Relaxed structures: LiBC5

One point defect at a time was put into LiBC5: C vacancy (site 1 of 3); B-on-C antisite (site 1 of 3); N interstitial. The perfect cell has 28 atoms. Its lattice was held, and the atoms relaxed.

A neutral B-on-C antisite (site 1 of 3) in LiBC5 (Amm2), 28-atom cell, relaxed in PBE (VASP):
28
Lattice="3.8615 0 4.4286 3.8615 0 -4.4286 0 7.6458 0" pbc="T T T"
Li 3.879 3.783 -2.188
B 1.931 0 -1.506
C 1.931 2.551 -1.516
C 5.792 2.577 -1.457
C 1.931 5.099 -1.475
C 5.792 5.102 -1.479
B 5.792 7.635 -1.481
C 1.931 1.322 -0.773
C 1.931 3.82 -0.804
C 5.792 3.843 -0.778
C 5.792 1.322 -0.711
C 1.931 6.326 -0.709
C 5.792 6.327 -0.704
Li 0.057 0.015 0.028
Li 3.805 0.015 0.028
B 1.931 1.285 0.735
C 5.792 1.276 0.721
B 1.931 3.827 0.737
B 5.792 3.84 0.735
C 1.931 6.347 0.743
C 5.792 6.367 0.732
C 1.931 7.592 1.435
C 5.792 7.641 1.403
C 5.792 2.518 1.481
C 1.931 2.555 1.548
C 1.931 5.128 1.504
C 5.792 5.143 1.51
Li 3.844 3.783 2.24

A neutral N interstitial in LiBC5 (Amm2), 28-atom cell, relaxed in PBE (VASP):
29
Lattice="3.8615 0 4.4286 3.8615 0 -4.4286 0 7.6458 0" pbc="T T T"
Li 3.84 7.641 -4.321
Li 3.949 3.948 -2.133
B 5.528 0.091 -1.558
C 1.999 2.537 -1.499
C 5.98 2.526 -1.499
C 5.883 5.04 -1.51
C 1.95 5.081 -1.48
B 1.917 7.63 -1.497
N 4.393 6.871 -1.122
C 1.983 3.806 -0.809
C 5.993 3.794 -0.815
C 1.942 1.31 -0.739
C 5.901 1.312 -0.717
C 5.501 6.184 -0.673
C 1.859 6.306 -0.714
Li 3.853 0.377 0.309
C 1.954 1.275 0.7
C 5.873 1.265 0.719
B 2.003 3.809 0.717
B 5.942 3.807 0.721
C 1.885 6.359 0.715
C 5.815 6.347 0.757
C 1.917 0.001 1.372
C 5.795 7.626 1.407
C 2.036 2.497 1.486
C 5.905 2.498 1.487
C 1.971 5.122 1.487
C 5.882 5.121 1.506
Li 3.965 3.864 2.194
